Ca2Nb4IrPt3 (Amm2)

This crystal was modelled from CaNb2Ir2 (I4/mmm) by replacing 75% of the Ir by Pt in an ordered pattern.

Method
The DFT code relaxed the cell in PBEsol, with the DFT code's soft PAW datasets, plane waves to 420 eV, Gaussian smearing of 0.1 eV. A copy was also relaxed with the hybrid HSE06 and the machine-learned potential PET-OMAD-S.

Computing times, on virtual CPUs of a shared AMD EPYC server
Method | k-points | One run
PBEsol | 9×9×8 | 4.3 min on 1 CPU
r2SCAN | 9×9×8 | 1.9 min on 2 CPUs
HSE06 | 9×9×8 | 2.9 min on 16 CPUs
PET-OMAD-S | n/a | under 1 s on 1 CPU
One run is the wall time to compute the 10-atom cell from scratch, at fixed geometry with those k-points, plus any analysis of its bands, orbitals and charges, which differs between methods.

HSE06 tends to make a metal's bands too wide and its moments too large, so a GGA is often nearer to measurement. The density of states is a broadened average over interpolated bands, and can be 20% or more from the value at the Fermi level itself. The k-mesh alone changes the proportions of a cell here by 1.6%, so axial ratios and single lattice constants are uncertain by about that much.

Structure
The crystal is orthorhombic (Amm2). Its primitive cell in extended XYZ format, in Å:
10
Lattice="-2.1908 -2.1908 -5.5312 2.1908 2.1908 -5.5312 4.2228 -4.2228 0" pbc="T T T"
Ca 0 0 -11.059
Ca 2.111 -2.111 -5.543
Nb 2.058 -4.245 -2.78
Nb 2.165 0.022 -2.78
Nb 4.245 -2.058 -2.78
Nb -0.022 -2.165 -2.78
Pt 2.111 -2.111 -1.223
Pt 0 0 -6.843
Pt 0 0 -4.281
Ir 2.111 -2.111 -9.711

Properties
Property | PBEsol | HSE06 | PET-OMAD-S
Formation energy (eV/atom) | −0.352 | −0.458 | −0.360
Volume per atom (Å³) | 20.47 | 20.99 | 20.71
Bulk modulus (GPa) | 127 | n/a | 138
Density of states within 0.4 eV of E_F (states/eV per atom) | 0.98 | 0.51 | n/a
Shear modulus (GPa) | 16 | n/a | 37
Debye temperature from elasticity (K) | 158 | n/a | 237

It has no band gap in PBEsol. It has none in HSE06 either.

Stability
At 0 K, PBEsol finds no imaginary vibration at the zone centre.